Relaxed structures: HfIrCuAl

In HfIrCuAl, a fraction x of the Ir atoms was replaced by Ni. Every composition used one cell of 12 atoms with 3 of these sites, and the atoms and the lattice relaxed.

HfIrCuAl (Imm2), relaxed in r2SCAN (our DFT code):
{"group": "Imm2", "cell": {"a": 4.424, "b": 4.426, "c": 6.243}, "sites": [["Al", "2a", 0, 0, 0.5001], ["Cu", "2b", 0, 0.5, 0.2497], ["Hf", "2a", 0, 0, 0], ["Ir", "2b", 0, 0.5, 0.7502]]}

HfIrCuAl (Imm2), relaxed in PBEsol (our DFT code):
{"group": "Imm2", "cell": {"a": 4.408, "b": 4.41, "c": 6.217}, "sites": [["Al", "2a", 0, 0, 0.5001], ["Cu", "2b", 0, 0.5, 0.2498], ["Hf", "2a", 0, 0, 0], ["Ir", "2b", 0, 0.5, 0.7501]]}

HfIrCuAl (Imm2), relaxed in N12 (VASP):
{"group": "Imm2", "cell": {"a": 4.398, "b": 4.401, "c": 6.209}, "sites": [["Al", "2a", 0, 0, 0.5001], ["Cu", "2b", 0, 0.5, 0.2498], ["Hf", "2a", 0, 0, 0], ["Ir", "2b", 0, 0.5, 0.7501]]}

HfIrCuAl (Imm2), relaxed in r2SCAN+rVV10 (our DFT code):
{"group": "Imm2", "cell": {"a": 4.411, "b": 4.413, "c": 6.225}, "sites": [["Al", "2a", 0, 0, 0.4999], ["Cu", "2b", 0, 0.5, 0.7503], ["Hf", "2a", 0, 0, 0], ["Ir", "2b", 0, 0.5, 0.2498]]}

HfIrCuAl (Imm2), relaxed in HSE06 (our DFT code):
{"group": "Imm2", "cell": {"a": 4.434, "b": 4.438, "c": 6.248}, "sites": [["Al", "2a", 0, 0, 0.5001], ["Cu", "2b", 0, 0.5, 0.2495], ["Hf", "2a", 0, 0, 0], ["Ir", "2b", 0, 0.5, 0.7503]]}

Hf3NiIr2Cu3Al3 (Imm2), relaxed in PBEsol (our DFT code):
{"group": "Imm2", "cell": {"a": 4.376, "b": 13.076, "c": 6.173}, "sites": [["Al", "2a", 0, 0, 0.4984], ["Al", "4d", 0, 0.3341, 0.5015], ["Cu", "2b", 0, 0.5, 0.2711], ["Cu", "4d", 0, 0.177, 0.2422], ["Hf", "2a", 0, 0, 0.0158], ["Hf", "4d", 0, 0.3412, 0.9915], ["Ir", "4d", 0, 0.1667, 0.752], ["Ni", "2b", 0, 0.5, 0.7402]]}

Hf3NiIr2Cu3Al3 (Imm2), relaxed in r2SCAN+rVV10 (our DFT code):
{"group": "Imm2", "cell": {"a": 4.382, "b": 13.086, "c": 6.175}, "sites": [["Al", "2a", 0, 0, 0.5011], ["Al", "4d", 0, 0.334, 0.4988], ["Cu", "2b", 0, 0.5, 0.7285], ["Cu", "4d", 0, 0.1766, 0.7576], ["Hf", "2a", 0, 0, 0.9844], ["Hf", "4d", 0, 0.3412, 0.0083], ["Ir", "4d", 0, 0.1668, 0.2482], ["Ni", "2b", 0, 0.5, 0.2601]]}

Hf3NiIr2Cu3Al3 (Imm2), relaxed in HSE06 (our DFT code):
{"group": "Imm2", "cell": {"a": 4.414, "b": 13.159, "c": 6.2}, "sites": [["Al", "2a", 0, 0, 0.5], ["Al", "4d", 0, 0.3338, 0.5002], ["Cu", "2b", 0, 0.5, 0.2713], ["Cu", "4d", 0, 0.1763, 0.2436], ["Hf", "2a", 0, 0, 0.0129], ["Hf", "4d", 0, 0.3406, 0.9929], ["Ir", "4d", 0, 0.1671, 0.7515], ["Ni", "2b", 0, 0.5, 0.7394]]}

Hf3Ni2IrCu3Al3 (Imm2), relaxed in PBEsol (our DFT code):
{"group": "Imm2", "cell": {"a": 4.337, "b": 12.952, "c": 6.144}, "sites": [["Al", "2a", 0, 0, 0.5048], ["Al", "4d", 0, 0.3325, 0.4978], ["Cu", "2b", 0, 0.5, 0.2397], ["Cu", "4d", 0, 0.1593, 0.2581], ["Hf", "2a", 0, 0, 0.988], ["Hf", "4d", 0, 0.3274, 0.0057], ["Ir", "2b", 0, 0.5, 0.7548], ["Ni", "4d", 0, 0.1656, 0.7447]]}

Hf3Ni2IrCu3Al3 (Imm2), relaxed in r2SCAN+rVV10 (our DFT code):
{"group": "Imm2", "cell": {"a": 4.342, "b": 12.962, "c": 6.144}, "sites": [["Al", "2a", 0, 0, 0.5043], ["Al", "4d", 0, 0.3326, 0.498], ["Cu", "2b", 0, 0.5, 0.24], ["Cu", "4d", 0, 0.1596, 0.2584], ["Hf", "2a", 0, 0, 0.988], ["Hf", "4d", 0, 0.3274, 0.0057], ["Ir", "2b", 0, 0.5, 0.7546], ["Ni", "4d", 0, 0.1656, 0.7444]]}

Hf3Ni2IrCu3Al3 (Imm2), relaxed in HSE06 (our DFT code):
{"group": "Imm2", "cell": {"a": 4.371, "b": 13.041, "c": 6.179}, "sites": [["Al", "2a", 0, 0, 0.5036], ["Al", "4d", 0, 0.3326, 0.4981], ["Cu", "2b", 0, 0.5, 0.2406], ["Cu", "4d", 0, 0.1593, 0.2584], ["Hf", "2a", 0, 0, 0.9892], ["Hf", "4d", 0, 0.3281, 0.005], ["Ir", "2b", 0, 0.5, 0.7555], ["Ni", "4d", 0, 0.1654, 0.744]]}

HfNiCuAl (Imm2), relaxed in r2SCAN (our DFT code):
{"group": "Imm2", "cell": {"a": 4.311, "b": 4.314, "c": 6.094}, "sites": [["Al", "2a", 0, 0, 0.5], ["Cu", "2b", 0, 0.5, 0.2498], ["Hf", "2a", 0, 0, 0], ["Ni", "2b", 0, 0.5, 0.7502]]}

HfNiCuAl (Imm2), relaxed in PBEsol (our DFT code):
{"group": "Imm2", "cell": {"a": 4.297, "b": 4.3, "c": 6.07}, "sites": [["Al", "2a", 0, 0, 0.5], ["Cu", "2b", 0, 0.5, 0.2498], ["Hf", "2a", 0, 0, 0], ["Ni", "2b", 0, 0.5, 0.7502]]}

HfNiCuAl (started in Imm2), relaxed in N12 (VASP):
{"group": "F-43m", "cell": {"a": 6.059}, "sites": [["Al", "4b", 0, 0, 0.5], ["Cu", "4c", 0.25, 0.25, 0.25], ["Hf", "4a", 0, 0, 0], ["Ni", "4d", 0.25, 0.25, 0.75]]}

HfNiCuAl (Imm2), relaxed in r2SCAN+rVV10 (our DFT code):
{"group": "Imm2", "cell": {"a": 4.299, "b": 4.301, "c": 6.076}, "sites": [["Al", "2a", 0, 0, 0.5], ["Cu", "2b", 0, 0.5, 0.2498], ["Hf", "2a", 0, 0, 0], ["Ni", "2b", 0, 0.5, 0.7502]]}

HfNiCuAl (Imm2), relaxed in HSE06 (our DFT code):
{"group": "Imm2", "cell": {"a": 4.325, "b": 4.327, "c": 6.129}, "sites": [["Al", "2a", 0, 0, 0.5001], ["Cu", "2b", 0, 0.5, 0.2497], ["Hf", "2a", 0, 0, 0], ["Ni", "2b", 0, 0.5, 0.7502]]}
